Monoclinic SrTmCrO4 from first principles

The starting structure is that of BaNdInO4 (P21/c), with Nd replaced by Tm, In replaced by Cr, and Ba replaced by Sr.

Method
VASP relaxed the atoms and the lattice in PBE+U, with PBE PAW potentials (O, Cr_pv, Sr_sv, Tm_3), a 520 eV cutoff, Gaussian smearing of 0.05 eV, U = 3.7 eV on Cr d and 3×4×3 k-points along the computed cell's own vectors. r2SCAN was run once at that geometry, with no U, from the same starting spins. Its potential for Cr has the 3p shell in the core. The spins are collinear and spin–orbit coupling is left out, so no moment has an orbital part. An atom's moment is the part within a sphere round it, so the atoms' moments needn't add up to the cell's. In a test, such moments on V to Ni lay typically 0.2 to 0.4 μB from measured ordered moments. In a test, a search of spin orders like the one below ended with antiparallel spins for three in four known antiferromagnets, and with parallel ones for seven in eight ferromagnets.

Computing times, on virtual CPUs of a shared server
Method | k-points | Work | Runs | Total CPU time
PBE+U (VASP) | 3×4×3 | 1 cell of 28 atoms, relaxed | 6 | 4.2 h
r2SCAN (VASP) | 3×4×3 | 1 cell of 28 atoms, fixed geometry | 1 | 79 min
A total includes any relaxation, mostly from another method's geometry, and further runs for band edges, spin states, other properties or references, whose cells and meshes can differ.

The 4f electrons of Tm are frozen in the core, as in Tm³⁺, so no computed moment includes theirs. By Hund's rules the free ion has 7 μB, from spin and orbit together, and a crystal's field can lower that. The PBE+U formation energy is against the pure elements, each relaxed by the same method but with no U on Cr. It includes the fitted corrections of Wang et al. (2021) that the Materials Project uses: −0.687 eV for each O and −1.999 eV for each Cr. In a test on known compounds, such values lay typically 0.05 eV per atom from measured enthalpies, and over 0.18 in one case of ten. It doesn't show whether the crystal is stable against other compounds.

Results
Net spin moment of the 28-atom cell, without the 4f electrons of Tm: PBE+U gives 0.00 μB, r2SCAN gives 0.00 μB
Formation energy: PBE+U gives −3.221 eV/atom
Volume: PBE+U gives 13.12 Å³ per atom

In PBE+U the state given has antiparallel spins that cancel, and a gap at the computed k-points. Its spins started with sizes of 4 μB on Cr. The crystal was first relaxed from a start with parallel spins, and two other patterns of signs were then tried at that geometry. The lower lay 43 meV per atom of Cr below the first state, so it was relaxed in its turn and is the one given. The first had parallel spins, with a net moment of 12.00 μB for this cell. An order that wasn't tried may lie lower. The relaxation kept the symmetry of the atoms and their starting spins. Any distortions of under 0.02 Å were then averaged out.

Structure
The crystal is monoclinic (P21/c). Its 28-atom cell in JSON:
{"lattice_angstrom": [[8.4926, 0.0, -0.0353], [0.0, 5.6937, 0.0], [-1.814, 0.0, 7.6066]], "species": ["O", "O", "O", "O", "O", "O", "O", "O", "O", "O", "O", "O", "O", "O", "O", "O", "Cr", "Cr", "Cr", "Cr", "Sr", "Sr", "Sr", "Sr", "Tm", "Tm", "Tm", "Tm"], "fractional": [[0.8181, 0.6906, 0.4513], [0.1819, 0.1906, 0.0487], [0.1819, 0.3094, 0.5487], [0.8181, 0.8094, 0.9513], [0.0152, 0.5167, 0.2286], [0.9848, 0.0167, 0.2714], [0.9848, 0.4833, 0.7714], [0.0152, 0.9833, 0.7286], [0.6124, 0.9479, 0.1711], [0.3876, 0.4479, 0.3289], [0.3876, 0.0521, 0.8289], [0.6124, 0.5521, 0.6711], [0.3424, 0.9857, 0.3795], [0.6576, 0.4857, 0.1205], [0.6576, 0.0143, 0.6205], [0.3424, 0.5143, 0.8795], [0.1701, 0.2437, 0.2957], [0.8299, 0.7437, 0.2043], [0.8299, 0.7563, 0.7043], [0.1701, 0.2563, 0.7957], [0.8596, 0.2498, 0.4748], [0.1404, 0.7498, 0.0252], [0.1404, 0.7502, 0.5252], [0.8596, 0.2502, 0.9748], [0.5489, 0.7547, 0.3975], [0.4511, 0.2547, 0.1025], [0.4511, 0.2453, 0.6025], [0.5489, 0.7453, 0.8975]]}

Spin moments in μB, without the 4f electrons of Tm, in the same order of atoms:
PBE+U: 0.00 0.00 0.00 0.00 0.00 0.00 0.00 0.00 0.01 −0.01 0.01 −0.01 −0.01 0.01 −0.01 0.01 2.88 −2.88 2.88 −2.88 0.00 0.00 0.00 0.00 0.00 0.00 0.00 0.00
r2SCAN: 0.00 0.00 0.00 0.00 0.00 0.00 0.00 0.00 0.01 −0.01 0.01 −0.01 0.00 0.00 0.00 0.00 2.79 −2.79 2.79 −2.79 0.00 0.00 0.00 0.00 0.00 0.00 0.00 0.00